Crystal record: Hf3Ru2 (P63/m)

Hf3Ru2 was derived from Lu3Ru2 (P63/m) by replacing Lu by Hf.

The geometry is from r2SCAN (our DFT code, 500 eV cutoff) under symmetry constraints. Single-point runs followed with RPBE (GPAW). Values from PBE (our DFT code) and the machine-learned potential PET-MAD-S 1.6 follow a separate relaxation.

Computing times, on virtual CPUs of a shared Intel Xeon (Granite Rapids) server
Method | k-points | One run
r2SCAN (our DFT code) | 5×5×7 | 1.8 min on 1 CPU
r2SCAN (VASP) | 5×5×7 | not given
PBE (our DFT code) | 5×5×7 | 78 s on 1 CPU
RPBE (GPAW) | 5×5×7 | not given
PET-MAD-S 1.6 | n/a | under 1 s on 1 CPU
One run is the wall time to compute the 10-atom cell from scratch, at fixed geometry with those k-points, plus any analysis of its bands, orbitals and charges, which differs between methods.

The density of states is a broadened average over interpolated bands, and can be 20% or more from the value at the Fermi level itself.

Property | r2SCAN | PBE | PET-MAD-S 1.6 | RPBE
Formation energy (eV/atom) | −0.235 | −0.209 | −0.256 | n/a
Volume per atom (Å³) | 19.59 | 19.89 | 19.47 | n/a
Bulk modulus (GPa) | n/a | 146 | 143 | n/a
Density of states at E_F (states/eV per atom) | 0.67 | 0.77 | n/a | 0.76
Shear modulus (GPa) | n/a | 32 | 31 | n/a
Debye temperature from elasticity (K) | n/a | 202 | 197 | n/a
Highest phonon at Γ (cm⁻¹) | n/a | 362 | 353 | n/a

It has no band gap in r2SCAN, and the states at the Fermi level are mainly Hf d and Ru d. SCAN in the program VASP has no result, as its relaxation didn't settle in 14 steps.

At 0 K, PBE finds no imaginary vibration at the zone centre.

data_Hf3Ru2
_symmetry_space_group_name_H-M 'P63/m'
_symmetry_Int_Tables_number 176
_cell_length_a 6.914
_cell_length_b 6.914
_cell_length_c 4.733
_cell_angle_alpha 90
_cell_angle_beta 90
_cell_angle_gamma 120
loop_
_atom_site_label
_atom_site_fract_x
_atom_site_fract_y
_atom_site_fract_z
Ru1 0.3333 0.6667 0.25
Ru2 0 0 0
Hf1 0.3878 0.31 0.25